Tetragonal Cs2GaF5 from first principles

This crystal was built from K2AlF5 (Cmmm) by replacing Al by Ga, then replacing K by Cs.

How was it computed?
Structure relaxed by r2SCAN in a DFT program. Relaxed separately: the hybrid HSE06, PBEsol and the machine-learned potential PET-MAD-S 1.6.

Computing times, on virtual CPUs of a shared AMD EPYC server
Method | k-points | One run
r2SCAN | 5×5×7 | 29 s on 1 CPU
PBEsol | 5×5×7 | 20 s on 1 CPU
r2SCAN+SOC | 5×5×7 | 59 s on 1 CPU
HSE06 | 3×3×4 | 36 s on 1 CPU
HISS | 3×3×4 | 43 s on 1 CPU
PET-MAD-S 1.6 | n/a | under 1 s on 1 CPU
One run is the wall time to compute the 8-atom cell from scratch, at fixed geometry with those k-points, plus any analysis of its bands, orbitals and charges, which differs between methods. Semilocal runs correct the energies, forces and stresses of HSE06 and HISS for a coarse k-mesh, and a single run's time leaves them out.

The HSE06 k-mesh is coarse, which can put its gap about 0.05 eV off.

Where are the atoms?
Tetragonal, P4/mmm (No. 123), with a = 6.572 Å, c = 3.991 Å
F 1c (1/2, 1/2, 0), 4k (0.299, 0.299, 1/2)
Ga 1d (1/2, 1/2, 1/2)
Cs 2f (0, 1/2, 0)

Ga has 6 F at 1.87 to 2.00 Å.

What does the calculation predict?
Property | Method and value
Band gap (eV) | r2SCAN gives 6.51, HSE06 gives 7.61, PBEsol gives 5.69
Formation energy (eV/atom) | r2SCAN gives −3.057, HSE06 gives −2.917, PBEsol gives −2.822, PET-MAD-S 1.6 gives −3.072
Volume per atom (Å³) | r2SCAN gives 21.55, HSE06 gives 22.15, PBEsol gives 21.20, PET-MAD-S 1.6 gives 21.32
Mean static permittivity | r2SCAN gives 5.8, PBEsol gives 6.6
Bulk modulus (GPa) | HSE06 gives 23, PBEsol gives 25, PET-MAD-S 1.6 gives 28
Harmonic-mean electron mass (m_e) | r2SCAN gives 0.561, HSE06 gives 0.558, PBEsol gives 0.551
Harmonic-mean hole mass (m_e) | r2SCAN gives 4.85, HSE06 gives 4.58, PBEsol gives 4.57
Mean electronic permittivity | r2SCAN gives 2.04, PBEsol gives 2.16
Shear modulus (GPa) | HSE06 gives 13, PBEsol gives 14, PET-MAD-S 1.6 gives 15

In r2SCAN the gap is indirect; the valence edge is mainly F p.

What is known of its stability?
At 0 K, r2SCAN finds no imaginary vibration at the zone centre.